Relaxed structures: BaCaTi2O6

Biaxial strain was applied to BaCaTi2O6 in the (100) plane. Positive strain is tensile. The atoms and the rest of the lattice relaxed, so that the only stress is the imposed one.

BaCaTi2O6 (I-42m), +1.2% biaxial strain in the (100) plane, relaxed in PBEsol:
{"group": "I222", "cell": {"a": 5.447, "b": 5.556, "c": 7.965}, "sites": [["Ba", "2c", 0, 0, 0.5], ["Ca", "2a", 0, 0, 0], ["O", "2b", 0, 0.5, 0.5], ["O", "2d", 0, 0.5, 0], ["O", "8k", 0.2147, 0.2149, 0.7656], ["Ti", "4j", 0, 0.5, 0.2501]]}

BaCaTi2O6 (I-42m), +2.4% biaxial strain in the (100) plane, relaxed in PBEsol:
{"group": "I222", "cell": {"a": 5.406, "b": 5.622, "c": 8.059}, "sites": [["Ba", "2c", 0, 0, 0.5], ["Ca", "2a", 0, 0, 0], ["O", "2b", 0, 0.5, 0.5], ["O", "2d", 0, 0.5, 0], ["O", "8k", 0.2147, 0.2149, 0.7655], ["Ti", "4j", 0, 0.5, 0.2502]]}

BaCaTi2O6 (I-42m), +3.6% biaxial strain in the (100) plane, relaxed in PBEsol:
{"group": "I222", "cell": {"a": 5.366, "b": 5.688, "c": 8.154}, "sites": [["Ba", "2c", 0, 0, 0.5], ["Ca", "2a", 0, 0, 0], ["O", "2b", 0, 0.5, 0.5], ["O", "2d", 0, 0.5, 0], ["O", "8k", 0.2149, 0.2148, 0.7654], ["Ti", "4j", 0, 0.5, 0.2503]]}

BaCaTi2O6 (I-42m), +3.6% biaxial strain in the (100) plane, other dimensions held, relaxed in PBEsol:
{"group": "I222", "cell": {"a": 5.49, "b": 5.688, "c": 8.154}, "sites": [["Ba", "2c", 0, 0, 0.5], ["Ca", "2a", 0, 0, 0], ["O", "2b", 0, 0.5, 0.5], ["O", "2d", 0, 0.5, 0], ["O", "8k", 0.2189, 0.2183, 0.7636], ["Ti", "4j", 0, 0.5, 0.2502]]}
